Ni3Al4 (C2/m)

The starting structure is that of Ni3Sn4 (C2/m), with Sn replaced by Al.

PBE: plane-wave DFT, gave the structure

Computing times, on virtual CPUs of a shared Intel Xeon (Granite Rapids) server
Method | k-points | One run
PBE | 10×10×8 | 5.7 min on 1 CPU
One run is the wall time to compute the 7-atom cell from scratch, at fixed geometry with those k-points, plus any analysis of its bands, orbitals and charges, which differs between methods.

The density of states is a broadened average over interpolated bands, and can be 20% or more from the value at the Fermi level itself. The properties listed below are for a state with no moment on Ni.

Property | PBE
Formation energy (eV/atom) | −0.406
Volume per atom (Å³) | 14.49
Density of states at E_F (states/eV per atom) | 0.53

It has no band gap in PBE. The machine-learned potential MACE-MPA-0 has no result, as it relaxes the parent to another structure.

The crystal is monoclinic (C2/m). Its primitive cell in fractional coordinates:
a, b, c = 6.042, 6.042, 4.787 Å; α, β, γ = 106.58°, 106.58°, 37.48°
Al 0.5823 0.5823 0.2921
Al 0.4177 0.4177 0.7079
Al 0.8329 0.8329 0.2065
Al 0.1671 0.1671 0.7935
Ni 0 0 0
Ni 0.7836 0.7836 0.6737
Ni 0.2164 0.2164 0.3263